Computed properties of Al6P2As3Sb (P-4m2)

Al6P2As3Sb was derived from In6P2As3Sb (P-4m2; itself made from InAs by substitution) by replacing In by Al.

Our DFT code relaxed the cell in r2SCAN, with our DFT code's soft PAW datasets, plane waves to 500 eV, Gaussian smearing of 0.02 eV. A copy was also relaxed with the hybrid HSE06 (our DFT code) and PBEsol (our DFT code).

Computing times, on virtual CPUs of a shared AMD EPYC server
Method | k-points | One run
r2SCAN (our DFT code) | 7×7×2 | 55 s on 1 CPU
r2SCAN (VASP) | 7×7×2 | not given
PBEsol (our DFT code) | 7×7×2 | 25 s on 1 CPU
r2SCAN+D3(BJ)-ATM+SOC (our DFT code) | 7×7×2 | 39 s on 2 CPUs
HSE06 (our DFT code) | 4×4×1 | 55 s on 1 CPU
HISS (our DFT code) | 4×4×1 | 73 s on 1 CPU
One run is the wall time to compute the 12-atom cell from scratch, at fixed geometry with those k-points, plus any analysis of its bands, orbitals and charges, which differs between methods. Semilocal runs correct the energies, forces and stresses of HSE06 (our DFT code) and HISS (our DFT code) for a coarse k-mesh, and a single run's time leaves them out.

Spin-orbit coupling is left out of the properties listed below, though the crystal holds Sb. The formation energy's elemental references include orthorhombic P. The HSE06 k-mesh is coarse, which can put its gap about 0.1 eV off.

data_Al6P2As3Sb
_symmetry_space_group_name_H-M 'P-4m2'
_symmetry_Int_Tables_number 115
_cell_length_a 4.027
_cell_length_b 4.027
_cell_length_c 17.058
_cell_angle_alpha 90
_cell_angle_beta 90
_cell_angle_gamma 90
loop_
_atom_site_label
_atom_site_fract_x
_atom_site_fract_y
_atom_site_fract_z
P1 0 0 0.34
As1 0.5 0.5 0.1798
As2 0.5 0.5 0.5
Al1 0.5 0 0.2627
Al2 0 0.5 0.0968
Al3 0 0.5 0.4173
Sb1 0 0 0

At 0 K, r2SCAN finds no imaginary vibration at the zone centre.

Band gap (eV): r2SCAN gives 1.25, HSE06 gives 1.57, PBEsol gives 0.85
Formation energy (eV/atom): r2SCAN gives −0.580, HSE06 gives −0.577, PBEsol gives −0.405
Volume per atom (Å³): r2SCAN gives 23.06, HSE06 gives 23.05, PBEsol gives 22.96
Bulk modulus (GPa): PBEsol gives 73

In r2SCAN the gap is indirect; the valence edge is mainly Sb p. AK13 in the program VASP disagrees on the band gap, giving 2.16 eV.